Crystal record: Na4Ti3Cr2O12 (P1)

The starting structure is that of Na4Ti5O12 (P-3), with the Ti on one of its sites replaced by Cr.

VASP relaxed the atoms and the lattice in PBE+U, with PBE PAW potentials (O, Na_pv, Ti_pv, Cr_pv), a 520 eV cutoff, Gaussian smearing of 0.05 eV, U = 3.7 eV on Cr d and 5×5×3 k-points along the computed cell's own vectors. r2SCAN was run once at that geometry, with no U, from the same starting spins. Its potential for Cr has the 3p shell in the core. The spins are collinear and spin–orbit coupling is left out, so no moment has an orbital part. An atom's moment is the part within a sphere round it, so the atoms' moments needn't add up to the cell's. In a test, such moments on V to Ni lay typically 0.2 to 0.4 μB from measured ordered moments. In a test, a search of spin orders like the one below ended with antiparallel spins for three in four known antiferromagnets, and with parallel ones for seven in eight ferromagnets.

Computing times, on virtual CPUs of a shared Intel Xeon server
Method | k-points | Work | Runs | Total CPU time
PBE+U (VASP) | 5×5×3 | 1 cell of 21 atoms, relaxed | 17 | 9.4 h
r2SCAN (VASP) | 5×5×3 | 1 cell of 21 atoms, fixed geometry | 1 | 89 min
A total includes any relaxation, mostly from another method's geometry, and further runs for band edges, spin states, other properties or references, whose cells and meshes can differ.

The relaxed crystal lies within 0.1 Å of the higher symmetry P-1. In a test of crystals so near a higher symmetry, about one in twenty had stopped over 1 meV per atom short of its minimum. The PBE+U formation energy is against the pure elements, each relaxed by the same method but with no U on Cr. It includes the fitted corrections of Wang et al. (2021) that the Materials Project uses: −0.687 eV for each O and −1.999 eV for each Cr. In a test on known compounds, such values lay typically 0.05 eV per atom from measured enthalpies, and over 0.18 in one case of ten. It doesn't show whether the crystal is stable against other compounds.

The crystal is triclinic (P1). Its 21-atom cell in extended XYZ format, in Å:
21
Lattice="5.3869 0.0113 -0.0193 -2.6836 4.6006 0.095 -0.0345 0.1768 9.6173" pbc="T T T"
O 2.247 0.198 8.45
O 1.666 2.73 8.502
O 4.239 1.976 8.516
O 3.873 0.538 5.972
O 3.068 3.164 6.031
O -1.604 2.782 1.147
O 1.513 3.612 3.712
O -0.382 1.605 3.646
O 0.404 4.561 1.233
O 1.172 1.159 5.965
O 0.975 2.038 1.171
O -1.187 4.234 3.705
Na 2.701 1.632 3.783
Na -0.005 3.151 5.897
Na -2.673 4.688 7.934
Na 5.339 0.082 1.742
Ti 0.004 0.098 4.799
Ti 0.015 3.203 2.773
Ti 2.692 1.584 6.902
Cr -0.077 3.175 9.524
Cr 2.707 1.599 0.148

Spin moments in μB, in the same order of atoms:
PBE+U: −0.08 −0.11 −0.07 0.00 0.00 −0.08 0.00 0.00 −0.07 0.00 −0.10 0.00 0.00 0.00 0.00 0.00 0.00 0.01 0.01 2.24 2.24
r2SCAN: −0.06 −0.09 −0.04 0.00 0.00 −0.05 0.00 0.00 −0.05 0.00 −0.09 0.00 0.00 0.00 0.00 0.00 0.00 0.01 0.01 2.16 2.15

Property | Method and value
Net spin moment of the 21-atom cell | PBE+U gives 4.00 μB, r2SCAN gives 4.00 μB
Formation energy | PBE+U gives −2.665 eV/atom
Volume | PBE+U gives 11.36 Å³ per atom

In PBE+U the state given has parallel spins, and a gap at the computed k-points. Its spins started with sizes of 0.6 μB on Ti and 4 μB on Cr. The crystal was first relaxed from a start with parallel spins, and one other pattern of signs was then tried at that geometry. The first state was taken further. The other had antiparallel spins that cancel, and lay 234 meV per atom of Cr above it. An order that wasn't tried may lie lower. While the symmetry was kept, the lowest of these states had partly filled d levels and no gap. So it was relaxed again with no symmetry, which lets the d orbitals fill otherwise. That lowered it by 13 meV per atom, and gave the structure and values here. The orders weren't compared again. Any distortions of under 0.02 Å were then averaged out. The crystal started in the space group P-3 and ended in P1. That change may belong to this one state at 0 K, and need not be seen in a sample.